Crystal record: Ta2SiGe (Pmm2)

Ta2SiGe was modelled from Mo2SiGe (Pmm2; itself made from TiSi by substitution) by replacing Mo by Ta.

Method
Structure relaxed by PBE in the program Quantum ESPRESSO. Relaxed separately: the machine-learned potential MACE-MPA-0.

Computing times, on virtual CPUs of a shared server
Method | k-points | One run
PBE (Quantum ESPRESSO) | 12×11×7 | 1.9 min on 2 CPUs
MACE-MPA-0 | n/a | under 1 s on 1 CPU
One run is the wall time to compute the 4-atom cell from scratch, at fixed geometry with those k-points, plus any analysis of its bands, orbitals and charges, which differs between methods.

The cell's proportions changed by 23% as it relaxed. The density of states is a broadened average over interpolated bands, and can be 20% or more from the value at the Fermi level itself. The Fermi velocity is from interpolated bands, which at times puts it 10 to 20% too low.

Properties
Property | Method and value
Formation energy (eV/atom) | PBE gives −0.201, MACE-MPA-0 gives −0.192
Volume per atom (Å³) | PBE gives 16.56, MACE-MPA-0 gives 16.04
Bulk modulus (GPa) | MACE-MPA-0 gives 161
Density of states at E_F (states/eV per atom) | PBE gives 0.35
Mean Fermi velocity (10⁵ m/s) | PBE gives 6.5

It has no band gap in PBE, and the states at the Fermi level are mainly Ta d.

Stability
At 0 K, MACE-MPA-0 finds it unstable, with imaginary vibration in a supercell of 64 atoms (down to 101i cm⁻¹).

Structure
The crystal is orthorhombic (Pmm2). Its primitive cell in POSCAR format:
Ta2SiGe
1.0
2.9573 0 0
0 4.0624 0
0 0 5.5144
Si Ge Ta
1 1 2
Direct
0 0.5 0.6387
0.5 0.5 0.1392
0 0 0.9581
0.5 0 0.4669